Crystal record: TiPd2Cd (P4/mmm)

TiPd2Cd was modelled from TiPd2Zn (P4/mmm; itself made from NiZn by substitution) by replacing Zn by Cd.

PBEsol: plane-wave DFT (Quantum ESPRESSO), gave the structure
MACE-MPA-0: machine-learned potential, relaxed for itself
r2SCAN: meta-GGA DFT (VASP), at the PBEsol geometry
PBE: plane-wave DFT (VASP), relaxed for itself

Computing times, on virtual CPUs of a shared server
Method | k-points | One run
PBEsol (Quantum ESPRESSO) | 11×11×6 | 2.2 min on 2 CPUs
PBE (VASP) | 11×11×6 | not given
r2SCAN (VASP) | 11×11×6 | not given
MACE-MPA-0 | n/a | under 1 s on 1 CPU
One run is the wall time to compute the 4-atom cell from scratch, at fixed geometry with those k-points, plus any analysis of its bands, orbitals and charges, which differs between methods.

The density of states is a broadened average over interpolated bands, and can be 20% or more from the value at the Fermi level itself. The Fermi velocity is from interpolated bands, which at times puts it 10 to 20% too low.

The crystal is tetragonal (P4/mmm). Its primitive cell in extended XYZ format, in Å:
4
Lattice="-3.1309 0 0 0 -3.1309 0 0 0 6.5721" pbc="T T T"
Ti -1.565 -1.565 3.286
Cd -1.565 -1.565 0
Pd 0 0 4.739
Pd 0 0 1.833

Formation energy (eV/atom): PBEsol gives −0.520, MACE-MPA-0 gives −0.524, PBE gives −0.500
Volume per atom (Å³): PBEsol gives 16.11, MACE-MPA-0 gives 17.03, PBE gives 16.97
Bulk modulus (GPa): MACE-MPA-0 gives 104
Density of states at E_F (states/eV per atom): PBEsol gives 0.83, r2SCAN gives 0.70, PBE gives 0.82
Highest phonon at Γ (cm⁻¹): MACE-MPA-0 gives 196
Mean Fermi velocity (10⁵ m/s): PBEsol gives 3.2, r2SCAN gives 3.7, PBE gives 3.2

It has no band gap in PBEsol, and the states at the Fermi level are mainly Ti d and Pd d.

At 0 K, PBEsol in the program VASP finds no imaginary vibration at the zone centre.